Monoclinic BaIrCu from first principles

The starting structure is a calculated one from the Alexandria database (agm003603097).

The geometry is from r2SCAN (our DFT code, 500 eV cutoff) under symmetry constraints. Single-point runs followed with the hybrid HSE06 (our DFT code). Values from PBEsol (our DFT code) and the machine-learned potential PET-OMat-S follow a separate relaxation.

Computing times, on virtual CPUs of a shared AMD EPYC server
Method | k-points | One run
r2SCAN (our DFT code) | 9×9×6 | 2.3 min on 1 CPU
r2SCAN (GPAW) | 9×9×6 | not given
PBEsol (our DFT code) | 9×9×6 | 83 s on 1 CPU
r2SCAN+SOC (our DFT code) | 9×9×6 | 2 min on 8 CPUs
MS1 (VASP) | 9×9×6 | not given
HSE06 (our DFT code) | 9×9×6 | 64 s on 8 CPUs
PET-OMat-S | n/a | under 1 s on 1 CPU
One run is the wall time to compute the 6-atom cell from scratch, at fixed geometry with those k-points, plus any analysis of its bands, orbitals and charges, which differs between methods.

HSE06 tends to make a metal's bands too wide and its moments too large, so a GGA is often nearer to measurement. The density of states is a broadened average over interpolated bands, and can be 20% or more from the value at the Fermi level itself.

Property | r2SCAN | HSE06 | PBEsol | PET-OMat-S
Formation energy (eV/atom) | −0.119 | n/a | −0.023 | −0.072
Volume per atom (Å³) | 24.52 | n/a | 23.61 | 25.21
Bulk modulus (GPa) | n/a | n/a | 65 | 57
Density of states at E_F (states/eV per atom) | 0.36 | 0.23 | 0.44 | n/a
Shear modulus (GPa) | n/a | n/a | 26 | 22
Debye temperature from elasticity (K) | n/a | n/a | 194 | 180
Highest phonon at Γ (cm⁻¹) | n/a | n/a | 237 | 233

It has no band gap in r2SCAN. It has none in HSE06 either.

At 0 K, PBEsol finds no imaginary vibration at the zone centre.

data_BaIrCu
_symmetry_space_group_name_H-M 'C2/m'
_symmetry_Int_Tables_number 12
_cell_length_a 11.744
_cell_length_b 4.444
_cell_length_c 6.158
_cell_angle_alpha 90
_cell_angle_beta 113.71
_cell_angle_gamma 90
loop_
_atom_site_label
_atom_site_fract_x
_atom_site_fract_y
_atom_site_fract_z
Cu1 0.4021 0 0.3045
Ba1 0.105 0 0.3072
Ir1 0.7831 0 0.0843